Cs2SnCl3I3 (R3m)

This crystal was built from Cs2PtCl3I3 (R3m; itself made from Cs2PtI6 by substitution) by replacing Pt by Sn.

Method
Quantum ESPRESSO relaxed the cell in PBE, with GBRV 1.5 ultrasoft PBE pseudopotentials, cutoffs of 60 Ry for the orbitals and 480 Ry for the density, and Gaussian smearing of 0.1 eV. A copy was also relaxed with the machine-learned potential SevenNet-l3i5 and PBEsol (VASP).

Computing times, on virtual CPUs of a shared server
Method | k-points | One run
PBE (Quantum ESPRESSO) | 5×5×5 | 3.1 min on 8 CPUs
PBEsol (VASP) | 5×5×5 | not given
SevenNet-l3i5 | n/a | under 1 s on 1 CPU
One run is the wall time to compute the 9-atom cell from scratch, at fixed geometry with those k-points, plus any analysis of its bands, orbitals and charges, which differs between methods.

Spin-orbit coupling is left out of the properties listed below, though the crystal holds I. The formation energy's elemental references include the I2 molecule.

Properties
Property | PBE | SevenNet-l3i5 | PBEsol
Band gap (eV) | 0.98 | n/a | 0.79
Formation energy (eV/atom) | −1.297 | −1.286 | −1.349
Volume per atom (Å³) | 43.03 | 42.56 | 38.46
Harmonic-mean electron mass (m_e) | 0.384 | n/a | 0.277
Harmonic-mean hole mass (m_e) | 0.88 | n/a | 0.59

In PBE the gap is direct; the valence edge is mainly I p; the conduction edge is mainly I p, Sn s and Cl p.

Stability
At 0 K, SevenNet-l3i5 finds a vibration that is very soft or unstable.

Structure
Trigonal, R3m (No. 160, hexagonal axes), with a = 8.273 Å, c = 19.599 Å
Cl 9b (0.1418, 0.2836, 0.0793)
I 9b (0.5014, 0.0028, 0.2538)
Cs 3a (0, 0, 0.7519), 3a (0, 0, 0.2430)
Sn 3a (0, 0, 0.0059)

Sn has 3 Cl at 2.49 and 3 I at 2.90 Å.